Triclinic SrBO3 from first principles

SrBO3 was derived from BaBS3 (P1) by replacing S by O, then replacing Ba by Sr.

The geometry is from r2SCAN (our DFT code, 500 eV cutoff). Single-point runs followed with the hybrid HSE06 (our DFT code) and the hybrid DD-PBE0+SOC (our DFT code). Values from PBEsol (our DFT code) follow a separate relaxation.

Computing times, on virtual CPUs of a shared AMD EPYC server
Method | k-points | One run
r2SCAN (our DFT code) | 7×5×4 | 88 s on 1 CPU
PBEsol (our DFT code) | 7×5×4 | 48 s on 1 CPU
LAK (VASP) | 7×5×4 | not given
SCAN+rVV10 (VASP) | 7×5×4 | not given
HSE06 (our DFT code) | 4×3×2 | 40 s on 1 CPU
DD-PBE0+SOC (our DFT code) | 4×3×2 | 2.6 min on 2 CPUs
HSE06+BSE (VASP) | 6×5×3 | not given
One run is the wall time to compute the 10-atom cell from scratch, at fixed geometry with those k-points, plus any analysis of its bands, orbitals and charges, which differs between methods. One run of DD-PBE0+SOC (our DFT code) leaves out the run for its permittivity. The time of a method with +BSE in its name includes its semilocal bands and screening, but not the run whose gap it borrows.

DD-PBE0 is a dielectric-dependent global hybrid on PBE, whose share of exact exchange is 1/ε∞. By the cell's electronic permittivity in r2SCAN, 1/ε∞ is 37.2%.

The crystal is triclinic, P1 (No. 1), with a = 3.735 Å, b = 5.139 Å, c = 7.663 Å, α = 109.2°, β = 99.3°, γ = 91.0°. Its sites are B (0.296, 0.416, 0.776), (0.503, 0.564, 0.119); O (0.349, 0.352, 0.942), (0.451, 0.637, 0.758), (0.399, 0.824, 0.155), (0.723, 0.471, 0.240), (0.853, 0.025, 0.663), (0.060, 0.235, 0.619); Sr (0.873, 0.015, 0.996), (0.277, 0.754, 0.471).

At 0 K, r2SCAN finds no imaginary vibration at the zone centre.

Property | Method and value
Band gap (eV) | r2SCAN gives 4.45, HSE06 gives 5.64, PBEsol gives 3.85, DD-PBE0+SOC gives 7.62
Formation energy (eV/atom) | r2SCAN gives −2.597, PBEsol gives −2.469
Volume per atom (Å³) | r2SCAN gives 13.67, PBEsol gives 13.50
Mean static permittivity | r2SCAN gives 7.0, PBEsol gives 7.4
Bulk modulus (GPa) | PBEsol gives 56
Harmonic-mean electron mass (m_e) | r2SCAN gives 0.884, PBEsol gives 0.851
Long-wavelength refractive index | r2SCAN gives 1.64, PBEsol gives 1.69
Shear modulus (GPa) | PBEsol gives 27

In r2SCAN the gap is indirect; the valence edge is mainly O p. In Quantum ESPRESSO, PBEsol gives a harmonic-mean electron mass of 0.976 m_e (while in our DFT code it gives 0.851 m_e). Excitons were added by the Bethe-Salpeter equation (HSE06+BSE, in VASP), on PBEsol bands moved rigidly to the gap of HSE06. In tests, such excitons' binding energies lay up to 35% above those of published calculations. The ions are held still. In a polar crystal their screening weakens the real binding, at times severalfold if it is well under 1 eV. In HSE06+BSE, the lowest direct exciton's binding energy is 3.57 eV. The binding energy counts from the smallest direct gap, and that exciton is dark or weak.